Computed properties of AgCu2I2Br2 (Cmm2)

This crystal was modelled from AgCu2I4 (P-42m) by making a 1 + 1 superlattice of I and Br (001) planes.

Method
r2SCAN: meta-GGA DFT (VASP), gave the structure
HSE06: hybrid DFT (VASP), at the r2SCAN geometry
PBEsol: plane-wave DFT (VASP), relaxed for itself
PET-MAD-S 1.6: machine-learned potential, relaxed for itself

Computing times, on virtual CPUs of a shared AMD EPYC server
Method | k-points | One run
r2SCAN (VASP) | 7×7×6 | not given
r2SCAN (GPAW) | 7×7×6 | 2.5 min on 8 CPUs
PBEsol (VASP) | 7×7×6 | not given
rSCAN (VASP) | 7×7×6 | not given
HSE06 (VASP) | 6×6×6 | not given
PET-MAD-S 1.6 | n/a | under 1 s on 1 CPU
One run is the wall time to compute the 7-atom cell from scratch, at fixed geometry with those k-points, plus any analysis of its bands, orbitals and charges, which differs between methods. HSE06 (VASP) takes its exact exchange from every second k-point along each axis.

The formation energy's elemental references include the Br2 molecule and the I2 molecule. HSE06 tends to make a metal's bands too wide and its moments too large, so a GGA is often nearer to measurement. The density of states is a broadened average over interpolated bands, and can be 20% or more from the value at the Fermi level itself. A review of the runs doubts the density of states, as the average over energy may be far from the value at the Fermi level itself, and can even change the other way.

Structure
The crystal is orthorhombic (Cmm2). Its primitive cell in POSCAR format:
AgCu2I2Br2
1.0
5.7682 0.0828 0
0.0828 5.7682 0
0 0 6.2562
Cu Ag Br I
2 1 2 2
Direct
0.5 0 0.4891
0 0.5 0.4891
0 0 0.0186
0.7383 0.7383 0.2684
0.2617 0.2617 0.2684
0.7355 0.2645 0.7332
0.2645 0.7355 0.7332

Properties
Formation energy (eV/atom): r2SCAN gives −0.448, PBEsol gives −0.377, PET-MAD-S 1.6 gives −0.452
Volume per atom (Å³): r2SCAN gives 29.73, PBEsol gives 28.38, PET-MAD-S 1.6 gives 29.66
Bulk modulus (GPa): PET-MAD-S 1.6 gives 21
Density of states within 0.4 eV of E_F (states/eV per atom): r2SCAN gives 0.81, HSE06 gives 0.56, PBEsol gives 0.74

It has no band gap in r2SCAN, and the states at the Fermi level are mainly Cu d and I p. It has none in HSE06 either. The tight-binding model GFN1-xTB disagrees on the density of states within 0.4 eV of E_F, giving 1.92 states/eV per atom.

Stability
At 0 K, PET-MAD-S 1.6 finds no imaginary vibration in a supercell of 56 atoms.